Relaxed structures: TaC

In TaC, one Ta atom in 16 was replaced by V, Mn or Nb. All runs used one cell of 32 atoms, in which the atoms and the lattice relaxed.

V substituting for Ta in TaC (Fm-3m), 1 in 16, relaxed in PBEsol (VASP):
{"group": "Im-3m", "cell": {"a": 8.857}, "sites": [["C", "8c", 0.25, 0.25, 0.25], ["C", "12d", 0, 0.25, 0.5], ["C", "12e", 0, 0, 0.2465], ["Ta", "6b", 0, 0, 0.5], ["Ta", "24h", 0, 0.2484, 0.2484], ["V", "2a", 0, 0, 0]]}

Mn substituting for Ta in TaC (Fm-3m), 1 in 16, spin-polarized, relaxed in PBEsol (VASP):
{"group": "Im-3m", "cell": {"a": 8.857}, "sites": [["C", "8c", 0.25, 0.25, 0.25], ["C", "12d", 0, 0.25, 0.5], ["C", "12e", 0, 0, 0.2451], ["Mn", "2a", 0, 0, 0], ["Ta", "6b", 0, 0, 0.5], ["Ta", "24h", 0, 0.2497, 0.2497]]}

Nb substituting for Ta in TaC (Fm-3m), 1 in 16, relaxed in PBEsol (VASP):
{"group": "Im-3m", "cell": {"a": 8.887}, "sites": [["C", "8c", 0.25, 0.25, 0.25], ["C", "12d", 0, 0.25, 0.5], ["C", "12e", 0, 0, 0.2512], ["Nb", "2a", 0, 0, 0], ["Ta", "6b", 0, 0, 0.5], ["Ta", "24h", 0, 0.2496, 0.2496]]}
